Relaxed structures: W2MoN3

In W2MoN3, every W atom was replaced by Nb or Ta. Each began in the structure of W2MoN3, and the atoms and the lattice relaxed within its symmetry.

Nb2MoN3 (P-6m2), relaxed in PBEsol (VASP):
{"group": "P-6m2", "cell": {"a": 2.912, "c": 8.497}, "sites": [["Mo", "1b", 0, 0, 0.5], ["N", "1e", "2/3", "1/3", 0], ["N", "2i", "2/3", "1/3", 0.3374], ["Nb", "2g", 0, 0, 0.1686]]}

Nb2MoN3 (P-6m2), relaxed in r2SCAN (VASP):
{"group": "P-6m2", "cell": {"a": 2.933, "c": 8.549}, "sites": [["Mo", "1b", 0, 0, 0.5], ["N", "1e", "2/3", "1/3", 0], ["N", "2i", "2/3", "1/3", 0.3376], ["Nb", "2g", 0, 0, 0.1686]]}

Ta2MoN3 (P-6m2), relaxed in PBEsol (VASP):
{"group": "P-6m2", "cell": {"a": 2.91, "c": 8.531}, "sites": [["Mo", "1b", 0, 0, 0.5], ["N", "1e", "2/3", "1/3", 0], ["N", "2i", "2/3", "1/3", 0.3353], ["Ta", "2g", 0, 0, 0.169]]}

Nb2MoN3 (P-6m2), held on the lattice of W2MoN3, relaxed in PBEsol (VASP):
{"group": "P-6m2", "cell": {"a": 2.847, "c": 8.598}, "sites": [["Mo", "1b", 0, 0, 0.5], ["N", "1e", "2/3", "1/3", 0], ["N", "2i", "2/3", "1/3", 0.3377], ["Nb", "2g", 0, 0, 0.1683]]}

Nb2MoN3 (P-6m2), held on the lattice of W2MoN3, relaxed in r2SCAN (VASP):
{"group": "P-6m2", "cell": {"a": 2.86, "c": 8.669}, "sites": [["Mo", "1b", 0, 0, 0.5], ["N", "1e", "2/3", "1/3", 0], ["N", "2i", "2/3", "1/3", 0.3377], ["Nb", "2g", 0, 0, 0.1682]]}
